CdVO3 (P-1)

CdVO3 was modelled from HgVO3 (P-1) by replacing Hg by Cd.

How was it computed?
rev-vdW-DF2: plane-wave DFT (VASP), gave the structure
HSE06+D3(BJ): hybrid DFT (VASP), relaxed for itself
LDA+U: local-orbital DFT (SIESTA; U = 3.5 eV on V 3d), relaxed for itself

Computing times, on virtual CPUs of a shared Intel Xeon server
Method | k-points | One run
rev-vdW-DF2 (VASP) | 7×5×3 | not given
LDA+U (SIESTA) | 7×5×3 | 60 s on 2 CPUs
r2SCAN+D3(BJ) (VASP) | 7×5×3 | not given
TASK (VASP) | 7×5×3 | not given
HSE06+D3(BJ) (VASP) | 4×3×2 | not given
One run is the wall time to compute the 10-atom cell from scratch, at fixed geometry with those k-points, plus any analysis of its bands, orbitals and charges, which differs between methods. Semilocal runs correct the energies, forces and stresses of HSE06+D3(BJ) (VASP) for a coarse k-mesh, and a single run's time leaves them out.

The cell's proportions changed by 28% as it relaxed. HSE06+D3(BJ) (VASP): In tests on layered crystals, this functional made a layer's own lattice about 1% too small, and put the layers about 3% too close. The HSE06+D3(BJ) k-mesh is coarse, which can put its gap about 0.1 eV off.

Where are the atoms?
Triclinic, P-1 (No. 2), with a = 3.518 Å, b = 4.964 Å, c = 8.278 Å, α = 93.4°, β = 90.1°, γ = 97.4°
O 2i (0.252, 0.504, 0.095), 2i (0.156, 0.062, 0.822), 2i (0.263, 0.515, 0.659)
V 2i (0.228, 0.393, 0.852)
Cd 2i (0.217, 0.190, 0.414)

V has 5 O at 1.64 to 2.05 Å.

What is known of its stability?
At 0 K, rev-vdW-DF2 finds no imaginary vibration at the zone centre. r2SCAN+D3(BJ) in the program VASP relaxes the crystal into a higher symmetry, or very nearly so.

What does the calculation predict?
Property | Method and value
Band gap (eV) | rev-vdW-DF2 gives 0.06, HSE06+D3(BJ) gives 0.87, LDA+U gives 0.00
Formation energy (eV/atom) | rev-vdW-DF2 gives −2.004, HSE06+D3(BJ) gives −1.862
Volume per atom (Å³) | rev-vdW-DF2 gives 14.31, HSE06+D3(BJ) gives 13.67, LDA+U gives 13.02
Bulk modulus (GPa) | rev-vdW-DF2 gives 35
Shear modulus (GPa) | rev-vdW-DF2 gives 16
Debye temperature from elasticity (K) | rev-vdW-DF2 gives 247

The rev-vdW-DF2 gap is so narrow that the bands may be crossed or inverted. The machine-learned potential PET-MAD-S 1.6+D3(BJ) has no result, as it relaxes the crystal to another structure.

What has been measured?
A sample of this composition has been made, with a cell that fits Pnma (Belik et al., 2006).